Computed properties of PAsO4 (Cmcm)

This crystal was built from PVO4 (Cmcm) by replacing V by As.

We optimised the atoms and lattice with plane-wave PBE, keeping the symmetry. We then ran the hybrid HSEsol on the result. For comparison we relaxed it with the machine-learned potential SevenNet-0 and r2SCAN+D3(BJ)-ATM.

Computing times, on virtual CPUs of a shared Intel Xeon (Granite Rapids) server
Method | k-points | One run
PBE | 7×7×5 | 67 s on 1 CPU
r2SCAN+D3(BJ)-ATM | 7×7×5 | 50 s on 1 CPU
HSEsol | 4×4×3 | 3.6 min on 1 CPU
SevenNet-0 | n/a | under 1 s on 1 CPU
One run is the wall time to compute the 12-atom cell from scratch, at fixed geometry with those k-points, plus any analysis of its bands, orbitals and charges, which differs between methods.

A machine-learned potential finds that this structure, once disturbed, distorts and gains at least 105 meV per atom. The formation energy's elemental references include orthorhombic P.

Property | PBE | HSEsol | SevenNet-0 | r2SCAN+D3(BJ)-ATM
Band gap (eV) | 1.42 | 2.34 | n/a | 1.63
Formation energy (eV/atom) | −1.577 | n/a | n/a | −1.685
Volume per atom (Å³) | 12.64 | n/a | 12.68 | 12.01
Bulk modulus (GPa) | 78 | n/a | 81 | 89
Harmonic-mean electron mass (m_e) | 0.584 | n/a | n/a | 0.581
Harmonic-mean hole mass (m_e) | 0.58 | n/a | n/a | 0.58
Shear modulus (GPa) | 45 | n/a | 38 | 50
Highest TO phonon at Γ (cm⁻¹) | 1084 | n/a | 1035 | 1139

In PBE the gap is indirect; the valence edge is mainly O p; the conduction edge is mainly As p.

At 0 K, PBE finds it unstable, with imaginary vibration at the zone centre (down to 231i cm⁻¹).

{"space_group": "Cmcm (No. 63)", "abc_angstrom": [5.389, 8.158, 6.9], "angles": [90, 90, 90], "sites": [["O", "8g", 0.2614, 0.4607, 0.25], ["O", "8f", 0, 0.7465, 0.062], ["P", "4c", 0, 0.1534, 0.75], ["As", "4b", 0, 0.5, 0]]}

As has 6 O at 2.06 to 2.25 Å; P has 4 O at 1.53 to 1.59 Å.